Computed properties of Ta3C2P (R32)

Ta3C2P was derived from MoP (P-6m2) by replacing Mo by Ta, then replacing 66.7% of the P by C in an ordered pattern.

How was it computed?
We optimised the atoms and lattice with plane-wave PBEsol, keeping the symmetry. For comparison we relaxed it with the machine-learned potential PET-OMAD-S.

Computing times, on virtual CPUs of a shared Intel Xeon (Granite Rapids) server
Method | k-points | One run
PBEsol | 9×9×9 | 50 s on 1 CPU
PET-OMAD-S | n/a | under 1 s on 1 CPU
One run is the wall time to compute the 6-atom cell from scratch, at fixed geometry with those k-points, plus any analysis of its bands, orbitals and charges, which differs between methods.

The density of states is a broadened average over interpolated bands, and can be 20% or more from the value at the Fermi level itself. The formation energy's elemental references include diamond-cubic C and orthorhombic P.

Where are the atoms?
{"space_group": "R32 (No. 155, hexagonal axes)", "abc_angstrom": [5.442, 5.442, 9.01], "angles": [90, 90, 120], "sites": [["C", "6c", 0, 0, 0.1698], ["P", "3b", 0, 0, 0.5], ["Ta", "9d", 0, 0.6854, 0]]}

What does the calculation predict?
Property | PBEsol | PET-OMAD-S
Formation energy (eV/atom) | −0.284 | −0.326
Volume per atom (Å³) | 12.84 | 12.84
Bulk modulus (GPa) | 258 | 241
Density of states within 0.4 eV of E_F (states/eV per atom) | 0.73 | n/a
Shear modulus (GPa) | 117 | 106

It has no band gap in PBEsol, and the states at the Fermi level are mainly Ta d.

What is known of its stability?
At 0 K, PBEsol finds no imaginary vibration at the zone centre. Its PBEsol energy of mixing from TaP and TaC in the P-6m2 structure is +230 meV/atom.